Relaxed structures: HfN

Shear strain was applied to HfN between [110] and [001]. The strain is the decrease of the right angle between them, in hundredths of a radian. Only the atoms relaxed in the strained cells.

HfN (Fm-3m), relaxed in SG4 (VASP):
{"group": "Fm-3m", "cell": {"a": 4.489}, "sites": [["Hf", "4a", 0, 0, 0], ["N", "4b", 0, 0, 0.5]]}

HfN (Fm-3m), +1.8% shear strain between [110] and [001], relaxed in r2SCAN (our DFT code):
{"group": "C2/m", "cell": {"a": 5.496, "b": 3.2, "c": 3.2, "beta": 124.58}, "sites": [["Hf", "2a", 0, 0, 0], ["N", "2d", 0, 0.5, 0.5]]}

HfN (Fm-3m), +1.8% shear strain between [110] and [001], relaxed in PBEsol (our DFT code):
{"group": "C2/m", "cell": {"a": 5.467, "b": 3.183, "c": 3.183, "beta": 124.58}, "sites": [["Hf", "2a", 0, 0, 0], ["N", "2d", 0, 0.5, 0.5]]}

HfN (Fm-3m), +1.8% shear strain between [110] and [001], relaxed in optB86b-vdW (VASP):
{"group": "C2/m", "cell": {"a": 5.484, "b": 3.193, "c": 3.193, "beta": 124.58}, "sites": [["Hf", "2a", 0, 0, 0], ["N", "2d", 0, 0.5, 0.5]]}

HfN (Fm-3m), +1.8% shear strain between [110] and [001], relaxed in LAK (VASP):
{"group": "C2/m", "cell": {"a": 5.525, "b": 3.217, "c": 3.217, "beta": 124.58}, "sites": [["Hf", "2a", 0, 0, 0], ["N", "2d", 0, 0.5, 0.5]]}

HfN (Fm-3m), +1.8% shear strain between [110] and [001], relaxed in HSE06 (our DFT code):
{"group": "C2/m", "cell": {"a": 5.491, "b": 3.197, "c": 3.197, "beta": 124.58}, "sites": [["Hf", "2a", 0, 0, 0], ["N", "2d", 0, 0.5, 0.5]]}

HfN (Fm-3m), +1.8% shear strain between [110] and [001], relaxed in optB88-vdW (CP2K):
{"group": "C2/m", "cell": {"a": 5.496, "b": 3.201, "c": 3.201, "beta": 124.58}, "sites": [["Hf", "2a", 0, 0, 0], ["N", "2d", 0, 0.5, 0.5]]}

HfN (Fm-3m), +3.6% shear strain between [110] and [001], relaxed in r2SCAN (our DFT code):
{"group": "C2/m", "cell": {"a": 5.449, "b": 3.2, "c": 3.201, "beta": 123.88}, "sites": [["Hf", "2a", 0, 0, 0], ["N", "2d", 0, 0.5, 0.5]]}

HfN (Fm-3m), +3.6% shear strain between [110] and [001], relaxed in PBEsol (our DFT code):
{"group": "C2/m", "cell": {"a": 5.42, "b": 3.183, "c": 3.184, "beta": 123.88}, "sites": [["Hf", "2a", 0, 0, 0], ["N", "2d", 0, 0.5, 0.5]]}

HfN (Fm-3m), +3.6% shear strain between [110] and [001], relaxed in optB86b-vdW (VASP):
{"group": "C2/m", "cell": {"a": 5.437, "b": 3.193, "c": 3.194, "beta": 123.88}, "sites": [["Hf", "2a", 0, 0, 0], ["N", "2d", 0, 0.5, 0.5]]}

HfN (Fm-3m), +3.6% shear strain between [110] and [001], relaxed in LAK (VASP):
{"group": "C2/m", "cell": {"a": 5.478, "b": 3.217, "c": 3.218, "beta": 123.88}, "sites": [["Hf", "2a", 0, 0, 0], ["N", "2d", 0, 0.5, 0.5]]}

HfN (Fm-3m), +3.6% shear strain between [110] and [001], relaxed in HSE06 (our DFT code):
{"group": "C2/m", "cell": {"a": 5.444, "b": 3.197, "c": 3.198, "beta": 123.88}, "sites": [["Hf", "2a", 0, 0, 0], ["N", "2d", 0, 0.5, 0.5]]}

HfN (Fm-3m), +3.6% shear strain between [110] and [001], relaxed in optB88-vdW (CP2K):
{"group": "C2/m", "cell": {"a": 5.45, "b": 3.201, "c": 3.201, "beta": 123.88}, "sites": [["Hf", "2a", 0, 0, 0], ["N", "2d", 0, 0.5, 0.5]]}

HfN (Fm-3m), +5.4% shear strain between [110] and [001], relaxed in r2SCAN (our DFT code):
{"group": "C2/m", "cell": {"a": 5.402, "b": 3.2, "c": 3.201, "beta": 123.19}, "sites": [["Hf", "2a", 0, 0, 0], ["N", "2d", 0, 0.5, 0.5]]}

HfN (Fm-3m), +5.4% shear strain between [110] and [001], relaxed in PBEsol (our DFT code):
{"group": "C2/m", "cell": {"a": 5.373, "b": 3.183, "c": 3.184, "beta": 123.19}, "sites": [["Hf", "2a", 0, 0, 0], ["N", "2d", 0, 0.5, 0.5]]}

HfN (Fm-3m), +5.4% shear strain between [110] and [001], relaxed in optB86b-vdW (VASP):
{"group": "C2/m", "cell": {"a": 5.39, "b": 3.193, "c": 3.194, "beta": 123.19}, "sites": [["Hf", "2a", 0, 0, 0], ["N", "2d", 0, 0.5, 0.5]]}

HfN (Fm-3m), +5.4% shear strain between [110] and [001], relaxed in SG4 (VASP):
{"group": "C2/m", "cell": {"a": 5.358, "b": 3.174, "c": 3.175, "beta": 123.19}, "sites": [["Hf", "2a", 0, 0, 0], ["N", "2d", 0, 0.5, 0.5]]}

HfN (Fm-3m), +5.4% shear strain between [110] and [001], relaxed in LAK (VASP):
{"group": "C2/m", "cell": {"a": 5.431, "b": 3.217, "c": 3.218, "beta": 123.19}, "sites": [["Hf", "2a", 0, 0, 0], ["N", "2d", 0, 0.5, 0.5]]}

HfN (Fm-3m), +5.4% shear strain between [110] and [001], relaxed in HSE06 (our DFT code):
{"group": "C2/m", "cell": {"a": 5.397, "b": 3.197, "c": 3.198, "beta": 123.19}, "sites": [["Hf", "2a", 0, 0, 0], ["N", "2d", 0, 0.5, 0.5]]}

HfN (Fm-3m), +5.4% shear strain between [110] and [001], relaxed in optB88-vdW (CP2K):
{"group": "C2/m", "cell": {"a": 5.403, "b": 3.201, "c": 3.202, "beta": 123.19}, "sites": [["Hf", "2a", 0, 0, 0], ["N", "2d", 0, 0.5, 0.5]]}
